Relaxed structures: BaCd2SbBi

Films of BaCd2SbBi with (11-20) faces were cut to different thicknesses. Each has the bulk's composition, and bare surfaces. The in-plane lattice was held at the bulk's, and all atoms relaxed.

The (11-20) surface of BaCd2SbBi (P3m1), 4.9 Å film, relaxed in PBE (VASP):
10
Lattice="8.2203 0 0 0 8.5439 0 0 0 15.4664" pbc="T T F"
Bi 2.156 4.288 6.162
Sb 6.064 7.129 6.375
Ba 8.21 1.371 6.789
Cd 5.092 4.491 6.961
Cd 3.139 6.929 7.059
Cd 3.139 2.657 8.407
Cd 5.092 0.219 8.506
Ba 8.21 5.643 8.677
Sb 6.064 2.857 9.091
Bi 2.156 0.016 9.305

The (11-20) surface of BaCd2SbBi (P3m1), 7.4 Å film, relaxed in PBE (VASP):
15
Lattice="8.2203 0 0 0 8.5439 0 0 0 17.9328" pbc="T T F"
Bi 2.234 4.228 6.227
Sb 6.011 7.12 6.38
Ba 8.153 1.378 6.517
Cd 3.186 6.944 6.881
Cd 5.071 4.457 6.979
Bi 2.08 0.189 8.966
Sb 6.209 2.698 8.966
Cd 2.723 3.151 8.966
Ba 8.211 5.707 8.966
Cd 5.449 8.352 8.966
Cd 5.071 4.457 10.954
Cd 3.186 6.944 11.052
Ba 8.153 1.378 11.416
Sb 6.011 7.12 11.553
Bi 2.234 4.228 11.706

The (11-20) surface of BaCd2SbBi (P3m1), 9.9 Å film, relaxed in PBE (VASP):
20
Lattice="8.2203 0 0 0 8.5439 0 0 0 20.3993" pbc="T T F"
Bi 2.247 4.212 6.172
Sb 5.974 7.174 6.39
Ba 8.175 1.398 6.663
Cd 3.148 6.932 6.889
Cd 5.086 4.489 6.952
Cd 2.981 2.933 8.784
Ba 8.203 5.684 8.752
Cd 5.288 8.471 8.916
Sb 6.115 2.775 9.023
Bi 2.106 0.074 9.055
Bi 2.106 4.346 11.344
Sb 6.115 7.047 11.376
Cd 5.288 4.199 11.484
Ba 8.203 1.413 11.647
Cd 2.981 7.205 11.615
Cd 5.086 0.217 13.447
Cd 3.148 2.66 13.51
Ba 8.175 5.67 13.736
Sb 5.974 2.902 14.01
Bi 2.247 8.484 14.227
